Relaxed structures: Sr2SnS3

The Sr and Sn atoms of Sr2SnS3 were arranged in different patterns on the sites that they share. All patterns used one cell of 12 atoms with 6 of these sites, and the atoms and the lattice relaxed.

Sr2SnS3 (Immm), relaxed in HSE06 (VASP):
{"group": "Immm", "cell": {"a": 4.229, "b": 5.963, "c": 12.707}, "sites": [["S", "2d", 0, 0.5, 0], ["S", "4j", 0, 0.5, 0.3356], ["Sn", "2a", 0, 0, 0], ["Sr", "4i", 0, 0, 0.3345]]}

Sr2SnS3 (Immm), relaxed in PBEsol (GPAW):
{"group": "Immm", "cell": {"a": 4.184, "b": 5.904, "c": 12.58}, "sites": [["S", "2d", 0, 0.5, 0], ["S", "4j", 0, 0.5, 0.3356], ["Sn", "2a", 0, 0, 0], ["Sr", "4i", 0, 0, 0.3344]]}

Sr2SnS3 (Immm), relaxed in r2SCAN (VASP):
{"group": "Immm", "cell": {"a": 4.235, "b": 5.973, "c": 12.72}, "sites": [["S", "2d", 0, 0.5, 0], ["S", "4j", 0, 0.5, 0.3353], ["Sn", "2a", 0, 0, 0], ["Sr", "4i", 0, 0, 0.3345]]}

Sr2SnS3 (C2/c), relaxed in HSE06 (VASP):
{"group": "C2/c", "cell": {"a": 7.33, "b": 12.672, "c": 7.322, "beta": 109.53}, "sites": [["S", "4c", 0.25, 0.25, 0], ["S", "8f", 0.2461, 0.4184, 0.5], ["Sn", "4e", 0, 0.4167, 0.75], ["Sr", "4e", 0, 0.0836, 0.75], ["Sr", "4e", 0, 0.2516, 0.25]]}

Sr2SnS3 (C2/c), relaxed in PBEsol (GPAW):
{"group": "C2/c", "cell": {"a": 7.255, "b": 12.543, "c": 7.247, "beta": 109.52}, "sites": [["S", "4c", 0.25, 0.25, 0], ["S", "8f", 0.246, 0.4184, 0.5], ["Sn", "4e", 0, 0.4161, 0.75], ["Sr", "4e", 0, 0.0836, 0.75], ["Sr", "4e", 0, 0.2515, 0.25]]}

Sr2SnS3 (C2/m), relaxed in PBEsol (GPAW):
{"group": "C2/m", "cell": {"a": 7.251, "b": 12.559, "c": 7.26, "beta": 109.43}, "sites": [["S", "4i", 0.2464, 0.5, 0.7474], ["S", "8j", 0.2496, 0.332, 0.2528], ["Sn", "4h", 0, 0.3337, 0.5], ["Sr", "2b", 0, 0.5, 0], ["Sr", "2c", 0, 0, 0.5], ["Sr", "4g", 0, 0.1676, 0]]}

Sr2SnS3 (C2/m), relaxed in r2SCAN (VASP):
{"group": "C2/m", "cell": {"a": 7.338, "b": 12.71, "c": 7.34, "beta": 109.45}, "sites": [["S", "4i", 0.247, 0.5, 0.748], ["S", "8j", 0.2497, 0.3323, 0.2524], ["Sn", "4h", 0, 0.3337, 0.5], ["Sr", "2b", 0, 0.5, 0], ["Sr", "2c", 0, 0, 0.5], ["Sr", "4g", 0, 0.1678, 0]]}
